Relaxed structures: GaTe

One point defect at a time was put into GaTe: Ga vacancy (site 1 of 3); Ga-on-Te antisite (site 2 of 3); Te vacancy (site 3 of 3). The perfect cell has 36 atoms. Its lattice was held, and the atoms relaxed.

GaTe (C2/m), relaxed in PBE+D3(BJ) (GPAW):
{"group": "C2/m", "cell": {"a": 17.089, "b": 4.107, "c": 10.352, "beta": 102.83}, "sites": [["Ga", "4i", 0.0638, 0.5, 0.083], ["Ga", "4i", 0.1367, 0, 0.4221], ["Ga", "4i", 0.2429, 0, 0.2986], ["Te", "4i", 0.0384, 0.5, 0.3314], ["Te", "4i", 0.1548, 0, 0.6833], ["Te", "4i", 0.1592, 0, 0.0482]]}

A neutral Ga vacancy (site 1 of 3) in GaTe (C2/m), 36-atom cell, relaxed in PBE+D3(BJ) (GPAW):
35
Lattice="-2.611 0 10.0172 -8.5402 -6.1604 -0.2653 8.5402 -6.1604 0.2653" pbc="T T T"
Te -5.885 -6.199 0.273
Te 2.604 -8.214 0.41
Te 2.655 -4.069 0.538
Ga 0.932 -10.304 0.819
Ga 0.932 -6.124 0.819
Ga 0.898 -2.053 0.856
Ga -5.105 -6.24 2.846
Te -3.304 -8.214 3.114
Ga 2.543 -8.214 3.114
Ga 3.435 -4.027 3.111
Te -3.842 -3.918 3.158
Te -0.285 -2.053 3.295
Te 0.285 -10.035 3.399
Te 0.285 -6.393 3.399
Te 4.698 -6.349 3.423
Ga -7.278 -6.221 3.966
Ga 1.262 -4.046 4.232
Ga -3.776 -8.214 5.726
Ga -3.908 -4.105 5.779
Ga 4.633 -6.162 6.045
Te -7.638 -6.182 6.609
Te -2.378 -10.303 6.672
Te 0.893 -8.214 6.738
Te -2.378 -6.125 6.672
Te -2.443 -2.053 6.707
Ga -5.933 -8.214 6.895
Te 0.902 -4.086 6.875
Ga -6.051 -4.046 6.991
Ga 2.489 -6.222 7.256
Ga -3.467 -10.309 9.156
Ga -3.467 -6.119 9.156
Ga -3.504 -2.053 9.197
Te -5.139 -8.214 9.448
Te -5.216 -4.112 9.53
Te 3.324 -6.155 9.795

A neutral Ga-on-Te antisite (site 2 of 3) in GaTe (C2/m), 36-atom cell, relaxed in PBE+D3(BJ) (GPAW):
36
Lattice="-2.611 0 10.0172 -8.5402 -6.1604 -0.2653 8.5402 -6.1604 0.2653" pbc="T T T"
Te -5.899 -6.182 0.277
Te 2.697 -8.214 0.496
Te 2.641 -4.086 0.543
Ga 0.968 -10.254 0.781
Ga 0.968 -6.174 0.781
Ga 0.892 -2.053 0.855
Ga -5.188 -6.144 2.854
Te -3.506 -8.214 3.093
Ga 3.352 -4.123 3.119
Te -0.264 -10.316 3.184
Ga 3.173 -8.214 3.173
Te -0.264 -6.112 3.184
Te -3.571 -4.06 3.184
Te -0.216 -2.053 3.329
Te 4.97 -6.207 3.449
Ga -7.35 -6.136 4.018
Ga 0.942 -8.214 4.337
Ga 1.191 -4.131 4.283
Ga -3.79 -8.214 5.729
Ga -3.932 -4.123 5.829
Ga 4.609 -6.144 6.095
Te -2.316 -10.255 6.637
Te -2.316 -6.173 6.637
Te -7.676 -6.206 6.653
Te -2.426 -2.053 6.702
Ga 1.198 -8.214 6.765
Ga -5.944 -8.214 6.877
Te 0.864 -4.062 6.918
Ga -6.097 -4.094 7.055
Ga 2.443 -6.174 7.321
Ga -3.408 -10.248 9.099
Ga -3.408 -6.18 9.099
Ga -3.487 -2.053 9.166
Te -5.14 -8.214 9.429
Te -5.124 -4.161 9.546
Te 3.416 -6.106 9.811

A neutral Te vacancy (site 3 of 3) in GaTe (C2/m), 36-atom cell, relaxed in PBE+D3(BJ) (GPAW):
35
Lattice="-2.611 0 10.0172 -8.5402 -6.1604 -0.2653 8.5402 -6.1604 0.2653" pbc="T T T"
Te -5.954 -6.061 0.287
Te 2.568 -4.079 0.398
Te 2.353 -7.983 0.703
Ga 0.904 -2.006 0.761
Ga 0.832 -10.195 0.907
Ga 0.682 -5.825 1.452
Ga -5.163 -6.177 2.835
Ga 3.449 -4.032 2.965
Ga 3.532 -8.15 3.051
Te -3.372 -8.141 3.132
Te -3.431 -4.158 3.123
Te -0.2 -2.151 3.218
Te 5.181 -6.101 3.324
Te -0.143 -10.27 3.427
Ga 1.171 -4.453 3.794
Ga -7.297 -6.309 4.018
Ga 1.593 -8.58 4.516
Ga -3.814 -8.184 5.771
Ga -3.852 -4.139 5.759
Ga 4.715 -6.161 5.948
Te -7.716 -6.233 6.636
Te 0.846 -4.204 6.554
Te -2.41 -2.068 6.643
Te -2.41 -10.275 6.721
Ga -6.015 -8.305 6.808
Te -2.461 -6.145 6.906
Ga -6.027 -4.173 6.898
Te 0.818 -8.206 6.983
Ga 2.558 -6.155 7.09
Ga -3.512 -2.003 9.11
Ga -3.532 -10.229 9.187
Te -5.299 -8.222 9.421
Te -5.298 -4.009 9.446
Ga -3.556 -6.105 9.461
Te 3.289 -6.123 9.659
